Relaxed structures: Mg2HfSiO6

A uniaxial stress strained Mg2HfSiO6 along [0001]. Positive strain is tensile. Indices refer to the conventional cell of the ordered crystal (R3). The atoms and the rest of the lattice relaxed, so that the only stress is the imposed one.

Mg2HfSiO6 (R3), -1.2% uniaxial strain along [0001], relaxed in PBE (VASP):
{"group": "R3", "cell": {"a": 5.1, "c": 13.508}, "sites": [["Hf", "3a", 0, 0, 0.1412], ["Mg", "3a", 0, 0, 0.3559], ["Mg", "3a", 0, 0, 0.6382], ["O", "9b", 0.0098, 0.6225, 0.5805], ["O", "9b", 0.0606, 0.3765, 0.4251], ["Si", "3a", 0, 0, 0.8478]]}

Mg2HfSiO6 (R3), +1.2% uniaxial strain along [0001], relaxed in PBE (VASP):
{"group": "R3", "cell": {"a": 5.082, "c": 13.836}, "sites": [["Hf", "3a", 0, 0, 0.1435], ["Mg", "3a", 0, 0, 0.3558], ["Mg", "3a", 0, 0, 0.6396], ["O", "9b", 0.0105, 0.6242, 0.5794], ["O", "9b", 0.0588, 0.3764, 0.4252], ["Si", "3a", 0, 0, 0.8474]]}

Mg2HfSiO6 (R3), +2.4% uniaxial strain along [0001], relaxed in PBE (VASP):
{"group": "R3", "cell": {"a": 5.074, "c": 14.0}, "sites": [["Hf", "3a", 0, 0, 0.1446], ["Mg", "3a", 0, 0, 0.3558], ["Mg", "3a", 0, 0, 0.6403], ["O", "9b", 0.0109, 0.6251, 0.5788], ["O", "9b", 0.058, 0.3764, 0.4252], ["Si", "3a", 0, 0, 0.8471]]}

Mg2HfSiO6 (R3), +2.4% uniaxial strain along [0001], other dimensions held, relaxed in PBE (VASP):
{"group": "R3", "cell": {"a": 5.091, "c": 14.0}, "sites": [["Hf", "3a", 0, 0, 0.1447], ["Mg", "3a", 0, 0, 0.3563], ["Mg", "3a", 0, 0, 0.6402], ["O", "9b", 0.011, 0.625, 0.5787], ["O", "9b", 0.0576, 0.377, 0.4252], ["Si", "3a", 0, 0, 0.8471]]}
